Relaxed structures: Ga2Sn4BiAs

The Ga and Bi atoms of Ga2Sn4BiAs were arranged in different patterns on the sites that they share. All patterns used one cell of 16 atoms with 6 of these sites, and the atoms and the lattice relaxed.

Ga2Sn4BiAs (C2), relaxed in PBEsol:
{"group": "C2", "cell": {"a": 8.872, "b": 12.642, "c": 6.277, "beta": 134.96}, "sites": [["As", "2b", 0, 0.75, 0.5], ["Bi", "2a", 0, 0.4999, 0], ["Ga", "2a", 0, 0.0002, 0], ["Ga", "2b", 0, 0.2502, 0.5], ["Sn", "4c", 0.2267, 0.1312, 0.4597], ["Sn", "4c", 0.2325, 0.8687, 0.0059]]}

Ga2Sn4BiAs (P1), relaxed in r2SCAN:
16
Lattice="-3.1763 -3.1672 -6.2827 -3.1536 -3.1555 6.2654 -6.3299 6.3228 -0.0056" pbc="T T T"
Sn -7.97 1.842 -4.79
Sn -4.557 -1.7 -4.6
As -6.344 3.179 -3.114
Sn -4.872 1.368 -1.714
Sn -1.641 -1.59 -1.557
Sn -7.623 -1.551 -1.51
Sn -4.859 -4.588 -1.366
Ga -3.162 -3.067 -0.001
Bi -3.174 3.077 -0.011
Ga -6.234 0.044 0.136
Sn -8.084 1.476 1.349
Sn -4.739 -1.615 1.535
Ga -6.235 -3.149 3.117
As -3.138 -0.04 3.1
Bi -6.388 3.147 3.14
Ga -3.266 -3.156 6.134
